Relaxed structures: Ti3AlC2

In Ti3AlC2, every C atom was replaced by B, Si or Ge. Each began in the structure of Ti3AlC2, and the atoms and the lattice relaxed within its symmetry.

Ti3AlB2 (P63/mmc), held on the lattice of Ti3AlC2, relaxed in PBE (Quantum ESPRESSO):
{"group": "P6_3/mmc", "cell": {"a": 3.078, "c": 18.652}, "sites": [["Al", "2b", 0, 0, 0.25], ["B", "4f", "1/3", "2/3", 0.0706], ["Ti", "2a", 0, 0, 0], ["Ti", "4f", "1/3", "2/3", 0.6355]]}
